Al2GaP2As (I4mm)

Al2GaP2As was modelled from In2GaP2As (I4mm; itself made from InP by substitution) by replacing In by Al.

The geometry is from r2SCAN (VASP, 450 eV cutoff) under symmetry constraints. Single-point runs followed with the hybrid HSE06 (VASP). Values from the machine-learned potential MACE-MPA-0 follow a separate relaxation.

Computing times, on virtual CPUs of a shared Intel Xeon server
Method | k-points | One run
r2SCAN (VASP) | 9×9×9 | 1.8 min on 1 CPU
OFR2 (VASP) | 9×9×9 | 57 s on 1 CPU
revTPSS (VASP) | 9×9×9 | 4.1 min on 1 CPU
HSE06 (VASP) | 8×8×8 | 6 min on 12 CPUs
MACE-MPA-0 | n/a | under 1 s on 1 CPU
One run is the wall time to compute the 6-atom cell from scratch, at fixed geometry with those k-points, plus any analysis of its bands, orbitals and charges, which differs between methods. HSE06 (VASP) takes its exact exchange from every second k-point along each axis.

The formation energy's elemental references include orthorhombic P. HSE06 tends to make a metal's bands too wide and its moments too large, so a GGA is often nearer to measurement. The density of states is a broadened average over interpolated bands, and can be 20% or more from the value at the Fermi level itself.

Property | Method and value
Formation energy (eV/atom) | r2SCAN gives −0.219, MACE-MPA-0 gives −0.209
Volume per atom (Å³) | r2SCAN gives 16.99, MACE-MPA-0 gives 17.13
Bulk modulus (GPa) | MACE-MPA-0 gives 95
Density of states at E_F (states/eV per atom) | r2SCAN gives 0.39, HSE06 gives 0.31

It has no band gap in r2SCAN, and the states at the Fermi level are mainly P p and As p. It has none in HSE06 either.

At 0 K, MACE-MPA-0 finds no imaginary vibration in a supercell of 24 atoms.

The crystal is tetragonal (I4mm). Its primitive cell in JSON:
{"lattice_angstrom": [[0.0, -3.6277, 0.0], [-3.6277, 0.0, 0.0], [1.8138, -1.8138, -7.7464]], "species": ["P", "P", "Ga", "As", "Al", "Al"], "fractional": [[0.8373, 0.1627, 0.3253], [0.1661, 0.8339, 0.6679], [0.6721, 0.3279, 0.6558], [0.4946, 0.5054, 0.0107], [0.0025, 0.9975, 0.995], [0.3273, 0.6727, 0.3453]]}